Computed properties of Ta2Bi3P (Cm)

Ta2Bi3P was modelled from Ta2As3P (Cm; itself made from TaAs2 by substitution) by replacing As by Bi.

Method
PBEsol: plane-wave DFT, gave the structure
PET-MAD-S 1.6: machine-learned potential, relaxed for itself

Computing times, on virtual CPUs of a shared Intel Xeon (Granite Rapids) server
Method | k-points | One run
PBEsol | 13×13×6 | 5.3 min on 2 CPUs
r2SCAN | 13×13×6 | 3 min on 2 CPUs
HSE06 | 7×7×3 | 5 min on 4 CPUs
PET-MAD-S 1.6 | n/a | under 1 s on 1 CPU
One run is the wall time to compute the 6-atom cell from scratch, at fixed geometry with those k-points, plus any analysis of its bands, orbitals and charges, which differs between methods.

The density of states is a broadened average over interpolated bands, and can be 20% or more from the value at the Fermi level itself. The formation energy's elemental references include orthorhombic P.

Properties
Property | Method and value
Formation energy (eV/atom) | PBEsol gives 0.065, PET-MAD-S 1.6 gives 0.053
Volume per atom (Å³) | PBEsol gives 23.63, PET-MAD-S 1.6 gives 24.89
Bulk modulus (GPa) | PET-MAD-S 1.6 gives 58
Density of states at E_F (states/eV per atom) | PBEsol gives 0.56

It has no band gap in PBEsol.

Stability
At 0 K, PET-MAD-S 1.6 finds no imaginary vibration in a supercell of 24 atoms. In PBEsol it is unstable against its elements.

Structure
The crystal is monoclinic (Cm). Its primitive cell in fractional coordinates:
a, b, c = 5.892, 5.892, 8.79 Å; α, β, γ = 121.2°, 121.2°, 33.54°
P 0.4222 0.4222 0.0756
Bi 0.1344 0.1344 0.5342
Bi 0.844 0.844 0.4687
Bi 0.6205 0.6205 0.9111
Ta 0.8641 0.8641 0.8284
Ta 0.1147 0.1147 0.1819